Computed properties of PtAl5 (P-6m2)

PtAl5 was derived from CoNi5 (P-6m2) by replacing Co by Pt, then replacing Ni by Al.

Method
Structure relaxed by PBEsol in our DFT code. Relaxed separately: the hybrid HSE06 (our DFT code), the machine-learned potential SevenNet-0 and r2SCAN (our DFT code).

Computing times, on virtual CPUs of a shared AMD EPYC server
Method | k-points | One run
PBEsol (our DFT code) | 15×15×3 | 19 s on 1 CPU
r2SCAN (our DFT code) | 15×15×3 | 20 s on 1 CPU
r2SCAN+SOC (VASP) | 15×15×3 | not given
OFR2 (VASP) | 15×15×3 | not given
HSE06 (our DFT code) | 12×12×3 | 32 s on 4 CPUs
HSE12s (our DFT code) | 12×12×3 | 35 s on 4 CPUs
RPA@PBEsol (VASP) | n/a | not given
SevenNet-0 | n/a | under 1 s on 1 CPU
One run is the wall time to compute the 6-atom cell from scratch, at fixed geometry with those k-points, plus any analysis of its bands, orbitals and charges, which differs between methods. The RPA's time for a cell covers about twenty starts of its program, on the primitive cell and several k-meshes, which count as one run.

PBEsol: This metal's shear constants change too much with the k-mesh or smearing to give. HSE06 tends to make a metal's bands too wide and its moments too large, so a GGA is often nearer to measurement. The density of states is a broadened average over interpolated bands, and can be 20% or more from the value at the Fermi level itself.

Structure
The crystal is hexagonal (P-6m2). Its primitive cell in POSCAR format:
PtAl5
1.0
-1.4444 -2.5019 0
2.8889 0 0
0 0 13.1796
Pt Al
1 5
Direct
0 0 0
0.3333 0.6667 0.5
0 0 0.3246
0 0 0.6754
0.3333 0.6667 0.1521
0.3333 0.6667 0.8479

Stability
At 0 K, PBEsol finds no imaginary vibration at the zone centre. The RPA's numerical error is about 5 meV per atom in a crystal with a clear gap and 15 in one without (40 in a magnetic metal), or at times three times that, so it doesn't resolve smaller differences. In RPA@PBEsol (VASP), at the PBEsol geometry and so with some strain energy, this crystal's formation energy from the elements is −0.232 eV/atom.

Properties
Property | PBEsol | HSE06 | SevenNet-0 | r2SCAN
Formation energy (eV/atom) | −0.230 | −0.277 | −0.291 | −0.237
Volume per atom (Å³) | 15.88 | 16.00 | 16.25 | 15.74
Bulk modulus (GPa) | 99 | n/a | 90 | 107
Density of states at E_F (states/eV per atom) | 0.36 | 0.29 | n/a | 0.33
Highest phonon at Γ (cm⁻¹) | 350 | 362 | 399 | 360

It has no band gap in PBEsol. It has none in HSE06 or HSE12s either.